Relaxed structures: TiSiO4

The amount of F in TiSiO4 was varied, by putting it in place of one O atom (next to 2 Si and 1 Ti) in cells of 24, 12 and 6 atoms. In each cell the atoms and the lattice relaxed.

F substituting for O (next to 2 Si and 1 Ti) in TiSiO4 (Cmmm), 6.25% F, relaxed in PBE (Quantum ESPRESSO):
{"group": "Imm2", "cell": {"a": 6.236, "b": 11.253, "c": 6.427}, "sites": [["F", "2a", 0, 0, 0.1925], ["O", "2a", 0, 0, 0.8304], ["O", "2b", 0, 0.5, 0.1825], ["O", "2b", 0, 0.5, 0.8163], ["O", "4d", 0, 0.2525, 0.1794], ["O", "4d", 0, 0.2541, 0.8126], ["O", "8e", 0.2106, 0.1236, 0.4998], ["O", "8e", 0.2185, 0.3752, 0.5013], ["Si", "4d", 0, 0.1366, 0.9891], ["Si", "4d", 0, 0.3782, 0.9973], ["Ti", "2a", 0, 0, 0.5353], ["Ti", "2b", 0, 0.5, 0.4994], ["Ti", "4d", 0, 0.2507, 0.4912]]}

F substituting for O (next to 2 Si and 1 Ti) in TiSiO4 (Cmmm), 12.5% F, relaxed in PBE (Quantum ESPRESSO):
12
Lattice="3.262 -3.1067 2.8166 3.262 3.1067 2.8166 -3.262 3.1067 2.8166" pbc="T T T"
F 1.246 0 1.408
O 0.008 1.745 2.818
O 1.151 0 4.225
Ti 3.162 0 4.225
Ti 0.219 3.107 4.225
O 2.14 3.107 4.225
O 3.27 1.362 5.634
O 0.008 1.745 5.632
O 0.008 4.469 5.632
Si 3.172 3.107 5.726
O 2.014 3.107 7.042
Si 3.172 3.107 8.357

F substituting for O (next to 2 Si and 1 Ti) in TiSiO4 (Cmmm), 25% F, relaxed in PBE (Quantum ESPRESSO):
6
Lattice="0 0 2.8418 3.3491 -3.0949 0 3.3491 3.0949 0" pbc="T T T"
O 3.389 -1.428 0
Si 6.481 0 0
O 3.389 1.428 0
F 1.283 0 1.421
Ti 3.437 0 1.421
O 5.465 0 1.421
